GdAuIn4 (Cmcm)

The starting structure is that of EuAuIn4 (Cmcm), with Eu replaced by Gd.

Method
VASP relaxed the atoms and the lattice in PBE+U, with PBE PAW potentials (In_d, Gd, Au), a 520 eV cutoff, Gaussian smearing of 0.1 eV, U = 6 eV on Gd f and 6×4×2 k-points along the computed cell's own vectors. The spins are collinear and spin–orbit coupling is left out, so no moment has an orbital part. An atom's moment is the part within a sphere round it, so the atoms' moments needn't add up to the cell's. In a test, a search of spin orders like the one below ended with antiparallel spins for three in four known antiferromagnets, and with parallel ones for seven in eight ferromagnets.

Computing times, on virtual CPUs of a shared Intel Xeon server
Method | k-points | Work | Runs | Total CPU time
PBE+U (VASP) | 6×4×2 | 1 cell of 24 atoms, relaxed | 8 | 32 h
A total includes any relaxation, mostly from another method's geometry, and further runs for band edges, spin states, other properties or references, whose cells and meshes can differ.

The PBE+U formation energy is against the pure elements, each relaxed by the same method, and has no fitted corrections. In a test on known compounds, such values lay typically 0.05 eV per atom from measured enthalpies, and over 0.18 in one case of ten. It doesn't show whether the crystal is stable against other compounds.

Structure
The crystal is orthorhombic (Cmcm). Its 24-atom cell in JSON:
{"lattice_angstrom": [[4.4931, 0.0, 0.0], [0.0, 0.0, 7.7493], [0.0, -17.2342, 0.0]], "species": ["In", "In", "In", "In", "In", "In", "In", "In", "In", "In", "In", "In", "In", "In", "In", "In", "Gd", "Gd", "Gd", "Gd", "Au", "Au", "Au", "Au"], "fractional": [[0.5, 0.9561, 0.3218], [0.5, 0.0439, 0.6782], [0.5, 0.5439, 0.3218], [0.5, 0.4561, 0.6782], [0.5, 0.75, 0.9376], [0.5, 0.25, 0.0624], [0.0, 0.0, 0.0], [0.0, 0.5, 0.0], [0.0, 0.9561, 0.8218], [0.0, 0.0439, 0.1782], [0.0, 0.5439, 0.8218], [0.0, 0.4561, 0.1782], [0.0, 0.75, 0.4376], [0.0, 0.25, 0.5624], [0.5, 0.0, 0.5], [0.5, 0.5, 0.5], [0.5, 0.75, 0.1223], [0.5, 0.25, 0.8777], [0.0, 0.75, 0.6223], [0.0, 0.25, 0.3777], [0.5, 0.75, 0.7738], [0.5, 0.25, 0.2262], [0.0, 0.75, 0.2738], [0.0, 0.25, 0.7262]]}

Spin moments in μB, in the same order of atoms:
PBE+U: 0.01 0.01 0.01 0.01 −0.01 −0.01 −0.01 −0.01 −0.01 −0.01 −0.01 −0.01 0.01 0.01 0.01 0.01 6.97 6.97 −6.97 −6.97 0.00 0.00 0.00 0.00

Results
Net spin moment of the 24-atom cell: PBE+U gives 0.00 μB
Formation energy: PBE+U gives −0.313 eV/atom
Volume: PBE+U gives 25.00 Å³ per atom

In PBE+U the state given has antiparallel spins that cancel, and no gap or one of under 0.1 eV. Its spins started with sizes of 7 μB on Gd. The cell was doubled to hold this order. The crystal was first relaxed from a start with parallel spins, and two other patterns of signs were then tried at that geometry. The lower lay 4 meV per atom of Gd below the first state, so it was relaxed in its turn and is the one given. The first had parallel spins, with a net moment of 28.89 μB for this cell. So small a difference leaves the true order open. The relaxation kept the symmetry of the atoms and their starting spins. Any distortions of under 0.02 Å were then averaged out.